Hexagonal WV3C2N2 from first principles

This crystal was modelled from CrMo3C2N2 (P-6m2; itself made from MoN by substitution) by replacing Mo by V, then replacing Cr by W.

We optimised the atoms and lattice with plane-wave PBEsol in GPAW, keeping the symmetry. We then ran the hybrid HSE06 (VASP) on the result. For comparison we relaxed it with the machine-learned potential PET-OMat-S and r2SCAN (VASP).

Computing times, on virtual CPUs of a shared Intel Xeon server
Method | k-points | One run
PBEsol (GPAW) | 15×15×3 | 2.8 min on 8 CPUs
r2SCAN (VASP) | 15×15×3 | not given
rMGGAC (VASP) | 15×15×3 | not given
HSE06 (VASP) | 8×8×2 | not given
PET-OMat-S | n/a | under 1 s on 1 CPU
PBEsol+DMFT (w2dynamics) | 24×24×6 | not given
One run is the wall time to compute the 8-atom cell from scratch, at fixed geometry with those k-points, plus any analysis of its bands, orbitals and charges, which differs between methods. DMFT's k-points and times are for primitive cells, which can have fewer atoms, and one run covers its bands and all the iterations of its loop.

The formation energy's elemental references include diamond-cubic C. The density of states is a broadened average over interpolated bands, and can be 20% or more from the value at the Fermi level itself. The spins were started parallel, and another order may lie lower. A review of the runs doubts the spin moment per atom and density of states from rMGGAC (VASP), as the run may have ended in a false, metastable or unconverged electronic or spin state.

Property | Method and value
Formation energy (eV/atom) | PBEsol gives −0.575, PET-OMat-S gives −0.542
Spin moment per atom (μB) | PBEsol gives 0.08, HSE06 gives 0.43, r2SCAN gives 0.31
Volume per atom (Å³) | PBEsol gives 9.23, PET-OMat-S gives 9.44
Bulk modulus (GPa) | PET-OMat-S gives 312
Density of states at E_F (states/eV per atom) | PBEsol gives 0.68, r2SCAN gives 0.47

It has no band gap in PBEsol, and the states at the Fermi level are mainly V d. RPA@PBEsol in the program VASP has no result, as its orbitals don't keep the cell's spin state. Dynamical mean-field theory (PBEsol+DMFT in w2dynamics; U = 5.8 eV and J = 0.64 eV on V d; a static U of 6 eV on N p) describes the paramagnet at 600 K. Such results depend on U and J, and some true Mott insulators stay metals. The paramagnet is a Fermi liquid. It has a mass enhancement of 1.4 and no large unscreened d moment.

At 0 K, PET-OMat-S finds no imaginary vibration in a supercell of 32 atoms.

{"space_group": "P-6m2 (No. 187)", "abc_angstrom": [2.81, 2.81, 10.796], "angles": [90, 90, 120], "sites": [["C", "2i", 0.6667, 0.3333, 0.3747], ["N", "2h", 0.3333, 0.6667, 0.1253], ["W", "1a", 0, 0, 0], ["V", "1b", 0, 0, 0.5], ["V", "2g", 0, 0, 0.2567]]}